Relaxed structures: TaWMo2Si8

Hydrostatic pressure was applied to TaWMo2Si8. The atoms and the lattice relaxed at each pressure.

TaWMo2Si8 (Cmm2), relaxed in PBE+rVV10L (VASP):
{"group": "Cmm2", "cell": {"a": 4.572, "b": 7.938, "c": 9.132}, "sites": [["Mo", "2a", 0, 0, 0.997], ["Mo", "2b", 0, 0.5, 0.7501], ["Si", "4e", 0, 0.1657, 0.7506], ["Si", "4e", 0, 0.1666, 0.2494], ["Si", "4e", 0, 0.3338, 0.5018], ["Si", "4e", 0, 0.3341, 0.9983], ["Ta", "2b", 0, 0.5, 0.25], ["W", "2a", 0, 0, 0.5027]]}

TaWMo2Si8 (Cmm2), relaxed in r2SCAN+rVV10 (VASP):
{"group": "Cmm2", "cell": {"a": 4.553, "b": 7.882, "c": 9.095}, "sites": [["Mo", "2a", 0, 0, 0.9971], ["Mo", "2b", 0, 0.5, 0.75], ["Si", "4e", 0, 0.1654, 0.7504], ["Si", "4e", 0, 0.1665, 0.2497], ["Si", "4e", 0, 0.3339, 0.5017], ["Si", "4e", 0, 0.3342, 0.9983], ["Ta", "2b", 0, 0.5, 0.2501], ["W", "2a", 0, 0, 0.5026]]}

TaWMo2Si8 (Cmm2), relaxed in PBE (CP2K):
{"group": "Cmm2", "cell": {"a": 4.581, "b": 7.953, "c": 9.15}, "sites": [["Mo", "2a", 0, 0, 0.9972], ["Mo", "2b", 0, 0.5, 0.75], ["Si", "4e", 0, 0.1656, 0.7504], ["Si", "4e", 0, 0.1665, 0.2496], ["Si", "4e", 0, 0.3339, 0.5015], ["Si", "4e", 0, 0.3344, 0.9986], ["Ta", "2b", 0, 0.5, 0.2502], ["W", "2a", 0, 0, 0.5025]]}

TaWMo2Si8 (Cmm2), at 1.5 GPa, relaxed in PBEsol (GPAW):
{"group": "Cmm2", "cell": {"a": 4.538, "b": 7.891, "c": 9.065}, "sites": [["Mo", "2a", 0, 0, 0.9971], ["Mo", "2b", 0, 0.5, 0.7501], ["Si", "4e", 0, 0.1657, 0.7507], ["Si", "4e", 0, 0.1666, 0.2493], ["Si", "4e", 0, 0.3337, 0.5017], ["Si", "4e", 0, 0.3341, 0.9984], ["Ta", "2b", 0, 0.5, 0.25], ["W", "2a", 0, 0, 0.5026]]}

TaWMo2Si8 (Cmm2), at 1.5 GPa, relaxed in PBE+rVV10L (VASP):
{"group": "Cmm2", "cell": {"a": 4.56, "b": 7.922, "c": 9.109}, "sites": [["Mo", "2a", 0, 0, 0.997], ["Mo", "2b", 0, 0.5, 0.7501], ["Si", "4e", 0, 0.1658, 0.7506], ["Si", "4e", 0, 0.1667, 0.2494], ["Si", "4e", 0, 0.3337, 0.5018], ["Si", "4e", 0, 0.334, 0.9983], ["Ta", "2b", 0, 0.5, 0.25], ["W", "2a", 0, 0, 0.5027]]}

TaWMo2Si8 (Cmm2), at 1.5 GPa, relaxed in r2SCAN+rVV10 (VASP):
{"group": "Cmm2", "cell": {"a": 4.542, "b": 7.868, "c": 9.072}, "sites": [["Mo", "2a", 0, 0, 0.9972], ["Mo", "2b", 0, 0.5, 0.75], ["Si", "4e", 0, 0.1656, 0.7504], ["Si", "4e", 0, 0.1666, 0.2496], ["Si", "4e", 0, 0.3338, 0.5017], ["Si", "4e", 0, 0.3341, 0.9983], ["Ta", "2b", 0, 0.5, 0.2501], ["W", "2a", 0, 0, 0.5025]]}

TaWMo2Si8 (Cmm2), at 1.5 GPa, relaxed in PBE (CP2K):
{"group": "Cmm2", "cell": {"a": 4.569, "b": 7.937, "c": 9.126}, "sites": [["Mo", "2a", 0, 0, 0.9973], ["Mo", "2b", 0, 0.5, 0.75], ["Si", "4e", 0, 0.1657, 0.7504], ["Si", "4e", 0, 0.1667, 0.2496], ["Si", "4e", 0, 0.3338, 0.5015], ["Si", "4e", 0, 0.3342, 0.9986], ["Ta", "2b", 0, 0.5, 0.2502], ["W", "2a", 0, 0, 0.5024]]}

TaWMo2Si8 (Cmm2), at 3 GPa, relaxed in PBEsol (GPAW):
{"group": "Cmm2", "cell": {"a": 4.527, "b": 7.876, "c": 9.043}, "sites": [["Mo", "2a", 0, 0, 0.9971], ["Mo", "2b", 0, 0.5, 0.7501], ["Si", "4e", 0, 0.1658, 0.7507], ["Si", "4e", 0, 0.1667, 0.2493], ["Si", "4e", 0, 0.3336, 0.5017], ["Si", "4e", 0, 0.334, 0.9984], ["Ta", "2b", 0, 0.5, 0.25], ["W", "2a", 0, 0, 0.5026]]}

TaWMo2Si8 (Cmm2), at 3 GPa, relaxed in PBE+rVV10L (VASP):
{"group": "Cmm2", "cell": {"a": 4.549, "b": 7.906, "c": 9.086}, "sites": [["Mo", "2a", 0, 0, 0.9971], ["Mo", "2b", 0, 0.5, 0.7501], ["Si", "4e", 0, 0.1659, 0.7506], ["Si", "4e", 0, 0.1668, 0.2494], ["Si", "4e", 0, 0.3336, 0.5018], ["Si", "4e", 0, 0.3339, 0.9983], ["Ta", "2b", 0, 0.5, 0.25], ["W", "2a", 0, 0, 0.5026]]}

TaWMo2Si8 (Cmm2), at 3 GPa, relaxed in r2SCAN+rVV10 (VASP):
{"group": "Cmm2", "cell": {"a": 4.531, "b": 7.853, "c": 9.051}, "sites": [["Mo", "2a", 0, 0, 0.9972], ["Mo", "2b", 0, 0.5, 0.75], ["Si", "4e", 0, 0.1657, 0.7504], ["Si", "4e", 0, 0.1667, 0.2496], ["Si", "4e", 0, 0.3337, 0.5017], ["Si", "4e", 0, 0.334, 0.9984], ["Ta", "2b", 0, 0.5, 0.2501], ["W", "2a", 0, 0, 0.5025]]}

TaWMo2Si8 (Cmm2), at 3 GPa, relaxed in PBE (CP2K):
{"group": "Cmm2", "cell": {"a": 4.557, "b": 7.92, "c": 9.102}, "sites": [["Mo", "2a", 0, 0, 0.9973], ["Mo", "2b", 0, 0.5, 0.75], ["Si", "4e", 0, 0.1658, 0.7504], ["Si", "4e", 0, 0.1668, 0.2496], ["Si", "4e", 0, 0.3337, 0.5015], ["Si", "4e", 0, 0.3341, 0.9987], ["Ta", "2b", 0, 0.5, 0.2502], ["W", "2a", 0, 0, 0.5024]]}

TaWMo2Si8 (Cmm2), at 6 GPa, relaxed in PBEsol (GPAW):
{"group": "Cmm2", "cell": {"a": 4.506, "b": 7.847, "c": 9.002}, "sites": [["Mo", "2a", 0, 0, 0.9972], ["Mo", "2b", 0, 0.5, 0.7501], ["Si", "4e", 0, 0.166, 0.7507], ["Si", "4e", 0, 0.1669, 0.2493], ["Si", "4e", 0, 0.3334, 0.5017], ["Si", "4e", 0, 0.3338, 0.9984], ["Ta", "2b", 0, 0.5, 0.25], ["W", "2a", 0, 0, 0.5025]]}

TaWMo2Si8 (Cmm2), at 6 GPa, relaxed in PBE+rVV10L (VASP):
{"group": "Cmm2", "cell": {"a": 4.527, "b": 7.876, "c": 9.043}, "sites": [["Mo", "2a", 0, 0, 0.9971], ["Mo", "2b", 0, 0.5, 0.7501], ["Si", "4e", 0, 0.1661, 0.7507], ["Si", "4e", 0, 0.167, 0.2493], ["Si", "4e", 0, 0.3333, 0.5017], ["Si", "4e", 0, 0.3337, 0.9983], ["Ta", "2b", 0, 0.5, 0.25], ["W", "2a", 0, 0, 0.5026]]}

TaWMo2Si8 (Cmm2), at 6 GPa, relaxed in r2SCAN+rVV10 (VASP):
{"group": "Cmm2", "cell": {"a": 4.51, "b": 7.826, "c": 9.01}, "sites": [["Mo", "2a", 0, 0, 0.9973], ["Mo", "2b", 0, 0.5, 0.75], ["Si", "4e", 0, 0.1659, 0.7505], ["Si", "4e", 0, 0.1669, 0.2496], ["Si", "4e", 0, 0.3335, 0.5017], ["Si", "4e", 0, 0.3338, 0.9984], ["Ta", "2b", 0, 0.5, 0.2501], ["W", "2a", 0, 0, 0.5024]]}

TaWMo2Si8 (Cmm2), at 6 GPa, relaxed in PBE (CP2K):
{"group": "Cmm2", "cell": {"a": 4.535, "b": 7.89, "c": 9.058}, "sites": [["Mo", "2a", 0, 0, 0.9974], ["Mo", "2b", 0, 0.5, 0.75], ["Si", "4e", 0, 0.166, 0.7504], ["Si", "4e", 0, 0.167, 0.2495], ["Si", "4e", 0, 0.3335, 0.5014], ["Si", "4e", 0, 0.3339, 0.9987], ["Ta", "2b", 0, 0.5, 0.2502], ["W", "2a", 0, 0, 0.5023]]}
